Relaxed structures: LaTa3O9

A uniaxial stress strained LaTa3O9 along [010]. Positive strain is tensile. Indices refer to the conventional cell of the ordered crystal (C2/m). The atoms and the rest of the lattice relaxed, so that the only stress is the imposed one.

LaTa3O9 (C2/m), -1% uniaxial strain along [010], relaxed in PBEsol (VASP):
{"group": "C2/m", "cell": {"a": 16.717, "b": 5.486, "c": 9.704, "beta": 125.12}, "sites": [["La", "4i", 0.1687, 0.5, 0.0011], ["O", "2b", 0, 0.5, 0], ["O", "2c", 0, 0, 0.5], ["O", "4i", 0.1654, 0.5, 0.4953], ["O", "4i", 0.1766, 0, 0.9998], ["O", "8j", 0.01, 0.2597, 0.7695], ["O", "8j", 0.1646, 0.2591, 0.2306], ["O", "8j", 0.1735, 0.2505, 0.7706], ["Ta", "4i", 0.0766, 0, 0.7406], ["Ta", "4i", 0.084, 0.5, 0.25], ["Ta", "4i", 0.2467, 0.5, 0.7336]]}

LaTa3O9 (C2/m), +1% uniaxial strain along [010], relaxed in PBEsol (VASP):
{"group": "C2/m", "cell": {"a": 16.566, "b": 5.596, "c": 9.646, "beta": 124.97}, "sites": [["La", "4i", 0.1681, 0.5, 0.0006], ["O", "2b", 0, 0.5, 0], ["O", "2c", 0, 0, 0.5], ["O", "4i", 0.1653, 0.5, 0.4975], ["O", "4i", 0.175, 0, 0.0002], ["O", "8j", 0.0096, 0.26, 0.7684], ["O", "8j", 0.1649, 0.2598, 0.2324], ["O", "8j", 0.1744, 0.2502, 0.7735], ["Ta", "4i", 0.0766, 0, 0.7417], ["Ta", "4i", 0.0845, 0.5, 0.2523], ["Ta", "4i", 0.2487, 0.5, 0.7374]]}

LaTa3O9 (C2/m), +2% uniaxial strain along [010], relaxed in PBEsol (VASP):
{"group": "C2/m", "cell": {"a": 16.488, "b": 5.652, "c": 9.621, "beta": 124.88}, "sites": [["La", "4i", 0.168, 0.5, 0.0005], ["O", "2b", 0, 0.5, 0], ["O", "2c", 0, 0, 0.5], ["O", "4i", 0.1652, 0.5, 0.4984], ["O", "4i", 0.1742, 0, 0.0001], ["O", "8j", 0.0094, 0.2601, 0.7678], ["O", "8j", 0.165, 0.2601, 0.2331], ["O", "8j", 0.1749, 0.2501, 0.7749], ["Ta", "4i", 0.0765, 0, 0.7422], ["Ta", "4i", 0.0848, 0.5, 0.2532], ["Ta", "4i", 0.2496, 0.5, 0.7388]]}

LaTa3O9 (C2/m), +2% uniaxial strain along [010], other dimensions held, relaxed in PBEsol (VASP):
{"group": "C2/m", "cell": {"a": 16.642, "b": 5.652, "c": 9.673, "beta": 125.05}, "sites": [["La", "4i", 0.1686, 0.5, 0.0006], ["O", "2b", 0, 0.5, 0], ["O", "2c", 0, 0, 0.5], ["O", "4i", 0.1653, 0.5, 0.4981], ["O", "4i", 0.1742, 0, 0.0001], ["O", "8j", 0.0093, 0.2601, 0.7674], ["O", "8j", 0.1652, 0.2601, 0.2333], ["O", "8j", 0.1749, 0.2502, 0.7751], ["Ta", "4i", 0.0764, 0, 0.7423], ["Ta", "4i", 0.0846, 0.5, 0.2526], ["Ta", "4i", 0.2494, 0.5, 0.7385]]}
